Cubic CsKNaYCl6 from first principles

This crystal was built from Cs2NaYCl6 (Fm-3m) by replacing 50% of the Cs by Rb in an ordered pattern, then replacing Rb by K.

Structure relaxed by r2SCAN in the program VASP. Also run on that structure: the hybrid HSE06 (Quantum ESPRESSO). Relaxed separately: PBEsol (Quantum ESPRESSO).

Computing times, on virtual CPUs of a shared Intel Xeon server
Method | k-points | One run
r2SCAN (VASP) | 4×4×4 | not given
PBEsol (Quantum ESPRESSO) | 4×4×4 | 3.1 min on 2 CPUs
TPSS (Quantum ESPRESSO) | 4×4×4 | 7 min on 4 CPUs
HSE06 (Quantum ESPRESSO) | 2×2×2 | 4.2 min on 6 CPUs
One run is the wall time to compute the 10-atom cell from scratch, at fixed geometry with those k-points, plus any analysis of its bands, orbitals and charges, which differs between methods.

A machine-learned potential finds that this structure, once disturbed, distorts and gains at least 14 meV per atom.

The crystal is cubic (F-43m). Its primitive cell in fractional coordinates:
a, b, c = 7.527, 7.527, 7.527 Å; α, β, γ = 60°, 60°, 60°
Na 0.5 0.5 0.5
Cl 0.754 0.246 0.246
Cl 0.246 0.246 0.754
Cl 0.246 0.754 0.754
Cl 0.246 0.754 0.246
Cl 0.754 0.246 0.754
Cl 0.754 0.754 0.246
Y 0 0 0
K 0.75 0.75 0.75
Cs 0.25 0.25 0.25

Na has 6 Cl at 2.70 Å; Y has 6 Cl at 2.62 Å.

Property | Method and value
Band gap (eV) | r2SCAN gives 5.67, HSE06 gives 6.36, PBEsol gives 5.03
Formation energy (eV/atom) | r2SCAN gives −2.416, PBEsol gives −2.170
Volume per atom (Å³) | r2SCAN gives 30.16, PBEsol gives 29.71
Harmonic-mean electron mass (m_e) | r2SCAN gives 1.496, PBEsol gives 0.898
Mean electronic permittivity | PBEsol gives 2.76

In r2SCAN the gap is direct; the valence edge is mainly Cl p; the conduction edge is mainly Y d. Local-orbital optB88-vdW in the program CP2K disagrees on the harmonic-mean electron mass, giving 0.442 m_e.

At 0 K, LDA in the program GPAW finds it unstable, with imaginary vibration at the zone centre (down to 58i cm⁻¹).